Relaxed structures: RbAg2PS2Se2

In RbAg2PS2Se2, one Ag atom in 8 was replaced by Zn, Hg or Pb. All runs used one cell of 32 atoms, in which the atoms and the lattice relaxed.

RbAg2PS2Se2 (C2), relaxed in r2SCAN:
{"group": "C2", "cell": {"a": 10.716, "b": 6.689, "c": 7.174, "beta": 127.64}, "sites": [["Ag", "4c", 0.1837, 0.9735, 0.6729], ["P", "2b", 0, 0.475, 0.5], ["Rb", "2a", 0, 0.038, 0], ["S", "4c", 0.1587, 0.3035, 0.4982], ["Se", "4c", 0.1243, 0.6649, 0.8213]]}

Zn substituting for Ag in RbAg2PS2Se2 (C2), 1 in 8, spin-polarized, relaxed in r2SCAN:
32
Lattice="-4.2029 6.7718 6.3682 -4.2532 -6.4343 5.943 10.7161 0.0324 -0.4847" pbc="T T T"
Se 3.181 1.218 0.967
S 6.988 1.901 2.521
P 8.674 3.131 2.494
Zn 7.457 -0.386 2.624
S 4.985 -1.155 2.693
P 3.263 0.003 2.816
S -0.296 2.069 2.78
S 1.603 -1.217 2.931
Ag 4.667 -3.481 3.482
Ag 4.231 3.25 3.669
Ag -0.5 -0.043 4.029
Se 3.197 1.205 4.685
Se -2.098 4.28 4.873
Se -2.277 -1.514 5.121
Rb 1.106 -2.91 5.809
Rb 1.18 3.79 6.047
Rb -4.304 0.846 6.352
Se 4.307 -1.943 6.685
Se -1.014 1.47 7.202
Se 4.177 4.917 7.253
Ag -2.345 -3.05 7.601
Ag 3.062 -0.033 7.837
Ag -2.236 3.287 8.506
S 0.713 -1.047 8.805
S 2.665 2.161 8.834
P -0.979 0.138 8.973
S -2.661 -1.041 9.073
S -4.645 2.271 9.322
P -6.396 3.39 9.445
Ag -5.112 -0.082 9.916
Se -0.935 1.351 10.837
Rb -8.38 0.363 12.231

Zn substituting for Ag in RbAg2PS2Se2 (C2), 1 in 8, spin-polarized, relaxed in PBEsol:
32
Lattice="-4.156 6.585 5.9988 -4.1748 -6.4707 5.8461 10.5776 0.016 -0.4524" pbc="T T T"
Se 3.224 1.105 0.886
Zn 7.445 -0.446 2.358
S 6.878 1.787 2.367
P 8.548 3.027 2.369
S -0.261 1.975 2.746
S 4.998 -1.168 2.802
P 3.241 -0.044 2.778
S 1.6 -1.308 2.852
Ag 4.668 -3.497 3.439
Ag -0.472 -0.18 3.833
Ag 4.05 3.396 3.981
Se 3.066 1.187 4.638
Se -2.163 4.247 4.665
Se -2.239 -1.709 4.812
Rb 6.312 0.676 5.552
Rb -4.098 -6.281 5.747
Rb 1.066 -2.962 5.706
Rb 0.989 3.76 5.825
Se 4.328 -2.12 6.426
Se 4.142 4.705 6.55
Se -0.983 1.24 6.765
Ag 3.015 -0.212 7.497
Ag -2.213 -3.372 7.668
Ag -2.208 2.951 8.254
S 2.631 2.007 8.414
P 4.31 3.264 8.421
S 0.75 -1.245 8.505
P -0.936 -0.044 8.567
S -2.643 -1.223 8.697
S -4.55 2.028 8.947
Ag -5.017 -0.302 9.476
Se -0.934 1.222 10.405

Hg substituting for Ag in RbAg2PS2Se2 (C2), 1 in 8, relaxed in r2SCAN:
32
Lattice="-4.2103 6.8042 5.8516 -4.1985 -6.7422 5.7952 10.7525 -0.0133 -0.3873" pbc="T T T"
Se 3.23 1.127 0.948
Hg 7.584 -0.122 1.58
S 4.903 -1.33 2.682
S 1.498 -1.336 2.793
P 3.194 -0.177 2.758
S 6.875 2.189 2.901
S -0.46 2.139 2.97
P -2.151 3.311 3.074
Ag 4.323 -3.522 3.549
Ag -0.801 -0.154 3.883
Ag 4.656 3.2 3.853
Se -2.064 -2.307 4.579
Se 3.206 1.099 4.574
Se -2.082 4.659 4.846
Rb 6.541 -6.352 5.397
Rb 6.523 0.08 5.448
Rb 1.148 -3.18 5.639
Rb 1.207 3.706 5.677
Se 4.646 4.387 6.341
Se 4.363 -2.286 6.591
Se -0.954 1.14 6.637
Ag 3.121 -0.15 7.33
Ag -2.269 3.269 7.451
Ag -2.064 -3.538 7.744
P 4.526 3.187 8.23
S 2.793 2.097 8.314
S 0.769 -1.288 8.436
P -0.922 -0.135 8.463
S -2.621 -1.306 8.578
S -4.519 2.053 8.602
Ag -5.011 -0.102 9.652
Se -0.948 1.162 10.289

Hg substituting for Ag in RbAg2PS2Se2 (C2), 1 in 8, relaxed in PBEsol:
32
Lattice="-4.0027 6.7452 5.6788 -3.9877 -6.6641 5.6041 10.4108 -0.0172 -0.2356" pbc="T T T"
Se 3.233 1.128 0.951
Hg 7.42 -0.141 1.689
S 1.433 -1.349 2.691
S 4.854 -1.314 2.787
P 3.126 -0.176 2.755
S 6.627 2.158 2.851
S -0.346 2.092 2.981
P -2.04 3.288 2.969
Ag 4.354 -3.572 3.463
Ag -0.698 -0.209 3.846
Ag 4.497 3.118 3.866
Se -2.066 -2.291 4.51
Se 3.024 1.09 4.586
Se -2.055 4.633 4.748
Rb 6.389 0.238 5.427
Rb 1.197 -3.054 5.512
Rb -3.974 -6.14 5.591
Rb 1.248 3.851 5.582
Se 4.678 4.385 6.225
Se 4.433 -2.262 6.435
Se -0.716 1.152 6.42
Ag 3.068 -0.213 7.184
Ag -2.088 3.212 7.222
Ag -1.996 -3.572 7.605
S 2.742 2.062 8.084
P 4.472 3.181 8.115
S -2.487 -1.288 8.274
S 0.904 -1.311 8.306
P -0.772 -0.121 8.257
S -4.221 2.054 8.412
Ag -4.679 -0.122 9.38
Se -0.845 1.162 10.091

Pb substituting for Ag in RbAg2PS2Se2 (C2), 1 in 8, spin-polarized, relaxed in r2SCAN:
32
Lattice="-4.2445 6.7971 5.997 -4.3191 -6.8032 5.954 10.7328 0.0627 -0.5343" pbc="T T T"
Se 3.229 1.176 0.967
Pb 7.308 -0.191 1.126
S 6.857 2.278 2.629
S 1.455 -1.315 2.779
S 4.861 -1.285 2.809
P 3.152 -0.145 2.776
S -0.434 2.184 2.971
P -2.152 3.334 3.063
Ag 4.555 -3.602 3.475
Ag -0.984 -0.177 3.475
Ag 4.523 3.206 3.583
Se -2.22 -2.168 4.557
Se 3.151 1.187 4.552
Se -2.114 4.572 4.909
Rb 0.98 -3.004 5.756
Rb 1.076 3.59 5.788
Rb -4.265 -6.54 5.939
Rb -4.317 0.281 6.061
Se 4.611 4.122 6.341
Se 4.265 -2.186 6.621
Se -1.092 1.145 6.926
Ag 3.124 -0.071 7.466
Ag -2.317 3.211 7.886
Ag -2.341 -3.617 8.003
S 2.686 2.09 8.527
S 0.645 -1.265 8.703
P -1.065 -0.15 8.729
S -2.751 -1.317 8.871
P -6.311 3.148 8.893
S -4.614 2.004 9.1
Ag -5.169 -0.201 9.998
Se -1.034 1.28 10.492

Pb substituting for Ag in RbAg2PS2Se2 (C2), 1 in 8, spin-polarized, relaxed in PBEsol:
32
Lattice="-4.2001 6.7369 6.0045 -4.2193 -6.6426 5.8863 10.52 0.0162 -0.554" pbc="T T T"
Se 3.25 1.112 0.994
Pb 7.005 -0.257 1.214
S 6.639 2.227 2.574
S 1.351 -1.24 2.836
P 3.11 -0.151 2.836
S -0.432 2.108 2.977
S 4.773 -1.347 3.07
P -2.134 3.319 3.055
Ag -1.032 -0.192 3.448
Ag 4.478 3.238 3.563
Se 3.133 -5.415 4.551
Se -2.262 -2.116 4.567
Se 3.127 1.275 4.572
Se -2.103 4.558 4.892
Rb 1.035 3.612 5.654
Rb 0.938 -2.873 5.755
Rb -4.142 -6.349 5.888
Rb -4.147 0.438 6.013
Se 4.447 4.122 6.287
Se 4.238 -2.147 6.48
Se -1.068 1.373 7.03
Ag 3.2 0.05 7.098
Ag -2.288 -3.629 8.021
Ag -2.494 3.235 8.043
S 2.599 1.966 8.458
S -2.743 -1.297 8.691
S 0.667 -1.123 8.666
P -1.075 -0.064 8.764
P -6.253 3.177 8.871
Ag 0.277 2.971 8.964
S -4.536 2.049 9.13
Ag -4.975 -0.273 9.627
